Crystal record: PdNiSn4 (P4/mmm)

The starting structure is a calculated one from the Alexandria database (agm005835613).

Method
Structure relaxed by r2SCAN in our DFT code. Relaxed separately: PBEsol (our DFT code) and the machine-learned potential MACE-MPA-0.

Computing times, on virtual CPUs of a shared AMD EPYC server
Method | k-points | One run
r2SCAN (our DFT code) | 8×8×6 | 48 s on 1 CPU
r2SCAN (VASP) | 8×8×6 | not given
PBEsol (our DFT code) | 8×8×6 | 45 s on 1 CPU
r2SCAN (our DFT code, second run) | 8×8×6 | 30 s on 1 CPU
HSE06 (our DFT code) | 8×8×6 | 32 s on 8 CPUs
HISS (our DFT code) | 8×8×6 | 42 s on 8 CPUs
MACE-MPA-0 | n/a | under 1 s on 1 CPU
PBEsol+DMFT (w2dynamics) | 8×8×6 | not given
One run is the wall time to compute the 6-atom cell from scratch, at fixed geometry with those k-points, plus any analysis of its bands, orbitals and charges, which differs between methods. DMFT's k-points and times are for primitive cells, which can have fewer atoms, and one run covers its bands and all the iterations of its loop.

The properties listed below are for a state with no moment on Ni. The density of states is a broadened average over interpolated bands, and can be 20% or more from the value at the Fermi level itself.

Structure
The crystal is tetragonal (P4/mmm). Its primitive cell in POSCAR format:
PdNiSn4
1.0
4.471 0 0
0 4.471 0
0 0 6.4208
Ni Pd Sn
1 1 4
Direct
0 0 0
0.5 0.5 0.5
0 0.5 0.2412
0 0.5 0.7588
0.5 0 0.2412
0.5 0 0.7588

Properties
Property | r2SCAN | PBEsol | MACE-MPA-0
Formation energy (eV/atom) | −0.229 | −0.325 | −0.272
Volume per atom (Å³) | 21.39 | 21.08 | 22.47
Bulk modulus (GPa) | n/a | 93 | 76
Density of states at E_F (states/eV per atom) | 0.38 | 0.41 | n/a
Shear modulus (GPa) | n/a | 26 | 21
Debye temperature from elasticity (K) | n/a | 213 | 196
Highest phonon at Γ (cm⁻¹) | n/a | 175 | 156

It has no band gap in r2SCAN. It has none in HSE06 or HISS either. Dynamical mean-field theory (PBEsol+DMFT in w2dynamics; U = 8.5 eV and J = 0.93 eV on Ni d; U = 5.1 eV and J = 0.7 eV on Pd d) describes the paramagnet at 600 K. Such results depend on U and J. The paramagnet is a Fermi liquid. It has a mass enhancement of 1.1 and no large unscreened d moment.

Stability
At 0 K, PBEsol finds no imaginary vibration at the zone centre.